Relaxed structures: Ga4AlAs3Sb2

In Ga4AlAs3Sb2, a fraction x of the Ga atoms was replaced by In. Every composition used one cell of 20 atoms with 8 of these sites, and the atoms and the lattice relaxed.

Ga4AlAs3Sb2 (Cm), relaxed in r2SCAN (VASP):
{"group": "Cm", "cell": {"a": 7.165, "b": 4.157, "c": 17.068, "beta": 97.92}, "sites": [["Al", "2a", 0.1015, 0.5, 0.8041], ["As", "2a", 0.0465, 0, 0.1408], ["As", "2a", 0.1503, 0.5, 0.9496], ["As", "2a", 0.253, 0, 0.7598], ["Ga", "2a", 0.204, 0, 0.6143], ["Ga", "2a", 0.3014, 0.5, 0.4005], ["Ga", "2a", 0.3949, 0, 0.186], ["Ga", "2a", 0.4991, 0.5, 0.9954], ["Sb", "2a", 0.3509, 0.5, 0.5564], ["Sb", "2a", 0.4483, 0, 0.343]]}

Ga4AlAs3Sb2 (Cm), relaxed in PBEsol (GPAW):
{"group": "Cm", "cell": {"a": 7.157, "b": 4.169, "c": 17.059, "beta": 97.83}, "sites": [["Al", "2a", 0.3985, 0, 0.1956], ["As", "2a", 0.2473, 0.5, 0.2399], ["As", "2a", 0.3503, 0, 0.0501], ["As", "2a", 0.4527, 0.5, 0.8584], ["Ga", "2a", 0.0013, 0, 0.0046], ["Ga", "2a", 0.1043, 0.5, 0.8144], ["Ga", "2a", 0.1987, 0, 0.5996], ["Ga", "2a", 0.2949, 0.5, 0.3858], ["Sb", "2a", 0.0527, 0.5, 0.6575], ["Sb", "2a", 0.1493, 0, 0.4441]]}

InGa3AlAs3Sb2 (Cm), relaxed in PBEsol (GPAW):
{"group": "Cm", "cell": {"a": 34.343, "b": 4.199, "c": 7.286, "beta": 94.07}, "sites": [["Al", "2a", 0.4026, 0.5, 0.2988], ["Al", "2a", 0.4042, 0, 0.8033], ["As", "2a", 0.0677, 0.5, 0.5105], ["As", "2a", 0.0693, 0, 0.0342], ["As", "2a", 0.3805, 0, 0.1262], ["As", "2a", 0.3842, 0.5, 0.6281], ["As", "2a", 0.4743, 0.5, 0.3226], ["As", "2a", 0.4762, 0, 0.8265], ["Ga", "2a", 0.0917, 0.5, 0.1976], ["Ga", "2a", 0.1987, 0, 0.3957], ["Ga", "2a", 0.2008, 0.5, 0.908], ["Ga", "2a", 0.3083, 0, 0.1022], ["Ga", "2a", 0.4956, 0, 0.4962], ["Ga", "2a", 0.4971, 0.5, 0.0007], ["In", "2a", 0.0932, 0, 0.6977], ["In", "2a", 0.3079, 0.5, 0.6041], ["Sb", "2a", 0.1695, 0.5, 0.2239], ["Sb", "2a", 0.1751, 0, 0.7264], ["Sb", "2a", 0.2754, 0, 0.4089], ["Sb", "2a", 0.2777, 0.5, 0.9386]]}

In2Ga2AlAs3Sb2 (Cm), relaxed in r2SCAN (VASP):
{"group": "Cm", "cell": {"a": 34.932, "b": 4.26, "c": 7.396, "beta": 93.81}, "sites": [["Al", "2a", 0.4024, 0.5, 0.2962], ["Al", "2a", 0.4025, 0, 0.8061], ["As", "2a", 0.0673, 0, 0.0081], ["As", "2a", 0.0711, 0.5, 0.5371], ["As", "2a", 0.3794, 0, 0.1298], ["As", "2a", 0.3853, 0.5, 0.6266], ["As", "2a", 0.4728, 0.5, 0.3068], ["As", "2a", 0.4729, 0, 0.8394], ["Ga", "2a", 0.0923, 0, 0.6983], ["Ga", "2a", 0.1992, 0, 0.4018], ["Ga", "2a", 0.3083, 0, 0.1094], ["Ga", "2a", 0.4964, 0.5, 0.9951], ["In", "2a", 0.0921, 0.5, 0.1964], ["In", "2a", 0.2026, 0.5, 0.8987], ["In", "2a", 0.3098, 0.5, 0.5988], ["In", "2a", 0.4956, 0, 0.5006], ["Sb", "2a", 0.1691, 0, 0.7141], ["Sb", "2a", 0.1729, 0.5, 0.2327], ["Sb", "2a", 0.2756, 0, 0.416], ["Sb", "2a", 0.2826, 0.5, 0.9379]]}

In2Ga2AlAs3Sb2 (Cm), relaxed in PBEsol (GPAW):
{"group": "Cm", "cell": {"a": 34.798, "b": 4.248, "c": 7.38, "beta": 93.91}, "sites": [["Al", "2a", 0.0977, 0.5, 0.1936], ["Al", "2a", 0.0977, 0, 0.7041], ["As", "2a", 0.0269, 0.5, 0.1609], ["As", "2a", 0.027, 0, 0.6912], ["As", "2a", 0.1146, 0, 0.3735], ["As", "2a", 0.1206, 0.5, 0.8705], ["As", "2a", 0.4288, 0, 0.4641], ["As", "2a", 0.432, 0.5, 0.9903], ["Ga", "2a", 0.0034, 0, 0.0039], ["Ga", "2a", 0.1921, 0.5, 0.8916], ["Ga", "2a", 0.3008, 0.5, 0.5972], ["Ga", "2a", 0.4079, 0.5, 0.3025], ["In", "2a", 0.0044, 0.5, 0.4985], ["In", "2a", 0.1901, 0, 0.4018], ["In", "2a", 0.2976, 0, 0.1008], ["In", "2a", 0.4079, 0, 0.803], ["Sb", "2a", 0.2179, 0, 0.0647], ["Sb", "2a", 0.2245, 0.5, 0.5844], ["Sb", "2a", 0.3272, 0, 0.7677], ["Sb", "2a", 0.331, 0.5, 0.2855]]}

In3GaAlAs3Sb2 (Cm), relaxed in PBEsol (GPAW):
{"group": "Cm", "cell": {"a": 35.298, "b": 4.303, "c": 7.466, "beta": 94.04}, "sites": [["Al", "2a", 0.0968, 0, 0.7001], ["Al", "2a", 0.0983, 0.5, 0.1993], ["As", "2a", 0.0271, 0, 0.6769], ["As", "2a", 0.0288, 0.5, 0.1763], ["As", "2a", 0.1166, 0, 0.3748], ["As", "2a", 0.1167, 0.5, 0.8707], ["As", "2a", 0.4283, 0, 0.4646], ["As", "2a", 0.4283, 0.5, 0.9892], ["Ga", "2a", 0.3011, 0.5, 0.5956], ["Ga", "2a", 0.4074, 0.5, 0.3045], ["In", "2a", 0.003, 0.5, 0.499], ["In", "2a", 0.0031, 0, 0.0039], ["In", "2a", 0.1911, 0, 0.4013], ["In", "2a", 0.1915, 0.5, 0.8898], ["In", "2a", 0.3003, 0, 0.1023], ["In", "2a", 0.4061, 0, 0.8006], ["Sb", "2a", 0.2216, 0, 0.0765], ["Sb", "2a", 0.2259, 0.5, 0.5726], ["Sb", "2a", 0.3264, 0, 0.7642], ["Sb", "2a", 0.3317, 0.5, 0.2877]]}

In4AlAs3Sb2 (Cm), relaxed in r2SCAN (VASP):
{"group": "Cm", "cell": {"a": 7.573, "b": 4.4, "c": 18.134, "beta": 97.83}, "sites": [["Al", "2a", 0.3983, 0, 0.1947], ["As", "2a", 0.2441, 0.5, 0.2315], ["As", "2a", 0.353, 0, 0.0582], ["As", "2a", 0.4547, 0.5, 0.8634], ["In", "2a", 0.0035, 0, 0.0108], ["In", "2a", 0.1054, 0.5, 0.8162], ["In", "2a", 0.1981, 0, 0.5971], ["In", "2a", 0.2925, 0.5, 0.379], ["Sb", "2a", 0.0528, 0.5, 0.6585], ["Sb", "2a", 0.1476, 0, 0.4407]]}

In4AlAs3Sb2 (Cm), relaxed in PBEsol (GPAW):
{"group": "Cm", "cell": {"a": 7.517, "b": 4.385, "c": 18.0, "beta": 97.74}, "sites": [["Al", "2a", 0.1012, 0.5, 0.8045], ["As", "2a", 0.0453, 0, 0.137], ["As", "2a", 0.147, 0.5, 0.9422], ["As", "2a", 0.2555, 0, 0.7688], ["In", "2a", 0.2077, 0, 0.6211], ["In", "2a", 0.3027, 0.5, 0.403], ["In", "2a", 0.3948, 0, 0.1837], ["In", "2a", 0.4967, 0.5, 0.9893], ["Sb", "2a", 0.3517, 0.5, 0.5591], ["Sb", "2a", 0.4473, 0, 0.3415]]}
